Tetragonal Mg3AlN3 from first principles

Mg3AlN3 was modelled from Mg3BN3 (P63/mmc) by relaxing it anew from a structure of space group Pmmm, then replacing B by Al.

r2SCAN: meta-GGA DFT (our DFT code), gave the structure
HSE06: hybrid DFT (our DFT code), relaxed for itself
PBEsol: plane-wave DFT (our DFT code), relaxed for itself

Computing times, on virtual CPUs of a shared AMD EPYC server
Method | k-points | One run
r2SCAN (our DFT code) | 12×12×5 | 32 s on 1 CPU
r2SCAN (VASP) | 12×12×5 | not given
PBEsol (our DFT code) | 12×12×5 | 17 s on 1 CPU
TASK (VASP) | 12×12×5 | not given
TPSS (VASP) | 12×12×5 | not given
HSE06 (our DFT code) | 11×11×5 | 32 s on 4 CPUs
HISS (our DFT code) | 11×11×5 | 33 s on 4 CPUs
RPA@r2SCAN (VASP) | n/a | not given
One run is the wall time to compute the 7-atom cell from scratch, at fixed geometry with those k-points, plus any analysis of its bands, orbitals and charges, which differs between methods. The RPA's time for a cell covers about twenty starts of its program, on the primitive cell and several k-meshes, which count as one run.

HSE06 tends to make a metal's bands too wide and its moments too large, so a GGA is often nearer to measurement. The density of states is a broadened average over interpolated bands, and can be 20% or more from the value at the Fermi level itself.

data_Mg3AlN3
_symmetry_space_group_name_H-M 'P4/mmm'
_symmetry_Int_Tables_number 123
_cell_length_a 3.115
_cell_length_b 3.115
_cell_length_c 8.537
_cell_angle_alpha 90
_cell_angle_beta 90
_cell_angle_gamma 90
loop_
_atom_site_label
_atom_site_fract_x
_atom_site_fract_y
_atom_site_fract_z
Al1 0 0 0.5
N1 0.5 0.5 0
N2 0 0 0.2952
Mg1 0 0 0
Mg2 0.5 0.5 0.2391

Property | r2SCAN | HSE06 | PBEsol
Formation energy (eV/atom) | −0.676 | −0.510 | −0.600
Volume per atom (Å³) | 11.84 | 11.91 | 11.80
Bulk modulus (GPa) | n/a | n/a | 106
Density of states at E_F (states/eV per atom) | 0.35 | 0.20 | 0.40
Shear modulus (GPa) | n/a | n/a | 32
Highest phonon at Γ (cm⁻¹) | 983 | 1019 | 947

It has no band gap in r2SCAN, and the states at the Fermi level are mainly N p. It has none in HSE06 or HISS either. The machine-learned potential SevenNet-0 disagrees on the shear modulus, giving 48 GPa.

At 0 K, r2SCAN finds no imaginary vibration at the zone centre, though HSE06 finds it unstable against strain. The RPA's numerical error is about 5 meV per atom in a crystal with a clear gap and 15 in one without, or at times three times that, so it doesn't resolve smaller differences. In RPA@r2SCAN (VASP), at the r2SCAN geometry, this crystal's formation energy from the elements is −0.650 eV/atom.